Relaxed structures: Ag

Hydrostatic pressure was applied to Ag. The atoms and the lattice relaxed at each pressure.

Ag (R-3m), relaxed in optB88-vdW (CP2K):
{"group": "R-3m", "cell": {"a": 2.947, "c": 21.582}, "sites": [["Ag", "3a", 0, 0, 0], ["Ag", "6c", 0, 0, 0.2223]]}

Ag (R-3m), at 2 GPa, relaxed in r2SCAN (VASP):
{"group": "R-3m", "cell": {"a": 2.892, "c": 21.175}, "sites": [["Ag", "3a", 0, 0, 0], ["Ag", "6c", 0, 0, 0.2223]]}

Ag (R-3m), at 2 GPa, relaxed in PBEsol (VASP):
{"group": "R-3m", "cell": {"a": 2.854, "c": 20.919}, "sites": [["Ag", "3a", 0, 0, 0], ["Ag", "6c", 0, 0, 0.2223]]}

Ag (R-3m), at 2 GPa, relaxed in optB88-vdW (CP2K):
{"group": "R-3m", "cell": {"a": 2.926, "c": 21.435}, "sites": [["Ag", "3a", 0, 0, 0], ["Ag", "6c", 0, 0, 0.2223]]}

Ag (R-3m), at 4 GPa, relaxed in r2SCAN (VASP):
{"group": "R-3m", "cell": {"a": 2.875, "c": 21.058}, "sites": [["Ag", "3a", 0, 0, 0], ["Ag", "6c", 0, 0, 0.2223]]}

Ag (R-3m), at 4 GPa, relaxed in PBEsol (VASP):
{"group": "R-3m", "cell": {"a": 2.84, "c": 20.819}, "sites": [["Ag", "3a", 0, 0, 0], ["Ag", "6c", 0, 0, 0.2223]]}

Ag (R-3m), at 4 GPa, relaxed in optB88-vdW (CP2K):
{"group": "R-3m", "cell": {"a": 2.908, "c": 21.303}, "sites": [["Ag", "3a", 0, 0, 0], ["Ag", "6c", 0, 0, 0.2223]]}

Ag (R-3m), at 8 GPa, relaxed in r2SCAN (VASP):
{"group": "R-3m", "cell": {"a": 2.847, "c": 20.862}, "sites": [["Ag", "3a", 0, 0, 0], ["Ag", "6c", 0, 0, 0.2223]]}

Ag (R-3m), at 8 GPa, relaxed in PBEsol (VASP):
{"group": "R-3m", "cell": {"a": 2.815, "c": 20.633}, "sites": [["Ag", "3a", 0, 0, 0], ["Ag", "6c", 0, 0, 0.2223]]}

Ag (R-3m), at 8 GPa, relaxed in optB88-vdW (CP2K):
{"group": "R-3m", "cell": {"a": 2.876, "c": 21.079}, "sites": [["Ag", "3a", 0, 0, 0], ["Ag", "6c", 0, 0, 0.2223]]}
